Relaxed structures: S

Biaxial strain was applied to pure S in the (0001) plane. Positive strain is tensile. The atoms and the rest of the lattice relaxed, so that the only stress is the imposed one.

S (P3121), +0.75% biaxial strain in the (0001) plane, relaxed in PBE+D3(BJ) (VASP):
{"group": "P3_121", "cell": {"a": 4.359, "c": 4.405}, "sites": [["S", "3a", 0, 0.1944, "2/3"]]}

S (P3121), +1.5% biaxial strain in the (0001) plane, relaxed in PBE+D3(BJ) (VASP):
{"group": "P3_121", "cell": {"a": 4.392, "c": 4.4}, "sites": [["S", "3a", 0, 0.1931, "2/3"]]}

S (P3121), +2.25% biaxial strain in the (0001) plane, relaxed in PBE+D3(BJ) (VASP):
{"group": "P3_121", "cell": {"a": 4.424, "c": 4.395}, "sites": [["S", "3a", 0, 0.1917, "2/3"]]}

S (P3121), +2.25% biaxial strain in the (0001) plane, other dimensions held, relaxed in PBE+D3(BJ) (VASP):
{"group": "P3_121", "cell": {"a": 4.424, "c": 4.411}, "sites": [["S", "3a", 0, 0.1913, "2/3"]]}
